Relaxed structures: TaNb2N3

Films of TaNb2N3 with (10-10) faces were cut to different thicknesses. Each has the bulk's composition, and bare surfaces. Indices refer to the conventional cell of the ordered crystal (R32). On the hexagonal axes of the simpler crystal in which Nb and Ta aren't told apart, (10-10) is of the type {11-20}. The in-plane lattice was held at the bulk's, and all atoms relaxed.

The (10-10) surface of TaNb2N3 (R32), 4.4 Å film, relaxed in PBEsol (GPAW):
18
Lattice="5.0721 0 0 0 8.579 0 0 0 15.9555" pbc="T T F"
N 4.135 1.433 6.643
Ta 2.678 2.865 6.62
Nb 2.63 5.716 6.586
N 4.118 7.136 6.649
Nb 2.65 8.576 6.587
N 4.131 4.3 6.66
Nb 5.056 0.004 7.962
N 1.693 1.43 7.978
Nb 5.056 2.856 7.993
N 1.665 4.291 7.97
Ta 5.045 5.719 7.978
N 1.665 7.148 7.985
N 4.135 1.427 9.313
N 4.118 4.303 9.307
N 4.131 7.139 9.296
Ta 2.678 8.574 9.336
Nb 2.65 2.863 9.369
Nb 2.63 5.723 9.37

The (10-10) surface of TaNb2N3 (R32), 5.9 Å film, relaxed in PBEsol (GPAW):
24
Lattice="5.0721 0 0 0 8.579 0 0 0 17.4211" pbc="T T F"
Nb 2.647 0.001 6.603
Ta 2.666 2.862 6.64
Nb 2.64 5.722 6.604
N 4.107 1.427 6.666
N 4.107 4.297 6.685
N 4.106 7.143 6.67
Nb 0 -0.001 7.945
N 1.703 1.419 7.95
Nb 0.018 2.854 7.941
N 1.684 4.303 7.937
Ta 0 5.725 7.954
N 1.683 7.147 7.964
N 4.22 1.416 9.484
Nb 2.554 2.865 9.48
N 4.239 4.3 9.471
Nb 2.536 5.72 9.476
N 4.219 7.151 9.457
Ta 2.536 8.574 9.467
N 1.571 1.422 10.736
Ta 0.13 2.858 10.781
N 1.571 4.292 10.755
Nb 0.111 5.718 10.818
N 1.57 7.155 10.751
Nb 0.104 8.576 10.817

The (10-10) surface of TaNb2N3 (R32), 7.3 Å film, relaxed in PBEsol (GPAW):
30
Lattice="5.0721 0 0 0 8.579 0 0 0 18.8866" pbc="T T F"
Nb 2.64 0 6.593
Ta 2.66 2.86 6.621
Nb 2.63 5.72 6.592
N 4.105 1.43 6.671
N 4.102 4.296 6.685
N 4.102 7.144 6.68
N 1.677 4.291 7.947
Nb 0.002 0.004 7.954
N 1.694 1.428 7.961
Nb 0.009 2.855 7.957
Ta 0.001 5.721 7.958
N 1.673 7.15 7.974
Ta 2.545 0 9.443
Nb 2.548 2.862 9.447
N 4.269 4.29 9.443
Nb 2.548 5.717 9.44
N 4.253 7.152 9.436
N 4.253 1.427 9.451
N 1.673 1.429 10.913
Ta 0.001 2.858 10.929
N 1.677 4.288 10.94
Nb 0.009 5.724 10.929
N 1.694 7.151 10.925
Nb 0.002 8.575 10.932
N 4.102 1.435 12.207
N 4.102 4.284 12.202
N 4.105 7.149 12.215
Nb 2.64 0 12.293
Nb 2.63 2.859 12.295
Ta 2.66 5.719 12.265

The (10-10) surface of TaNb2N3 (R32), 8.8 Å film, relaxed in PBEsol (GPAW):
36
Lattice="5.0721 0 0 0 8.579 0 0 0 20.3522" pbc="T T F"
Nb 2.638 0.004 6.599
Ta 2.652 2.86 6.622
Nb 2.622 5.715 6.594
N 4.1 1.433 6.663
N 4.1 4.295 6.673
N 4.098 7.142 6.666
Nb 5.069 0.003 7.944
Nb 0.01 2.855 7.94
Ta 5.063 5.721 7.948
N 1.697 1.424 7.975
N 1.675 4.296 7.965
N 1.67 7.149 7.983
Ta 2.551 -0.001 9.449
N 4.259 4.291 9.45
Nb 2.546 5.716 9.447
N 4.242 7.15 9.442
N 4.247 1.429 9.458
Nb 2.555 2.864 9.45
N 1.711 1.431 10.894
Ta 0.015 2.86 10.903
N 1.706 4.289 10.911
Nb 0.01 5.723 10.906
N 1.723 7.148 10.902
Nb 0.019 8.575 10.902
Nb 2.546 0.004 12.412
N 4.233 1.435 12.377
Nb 2.533 2.857 12.408
N 4.206 4.29 12.369
Ta 2.527 5.718 12.404
N 4.211 7.143 12.387
Ta 0.116 0 13.73
N 1.564 1.427 13.689
N 1.562 4.297 13.686
N 1.564 7.144 13.679
Nb 0.102 2.855 13.753
Nb 0.086 5.724 13.759
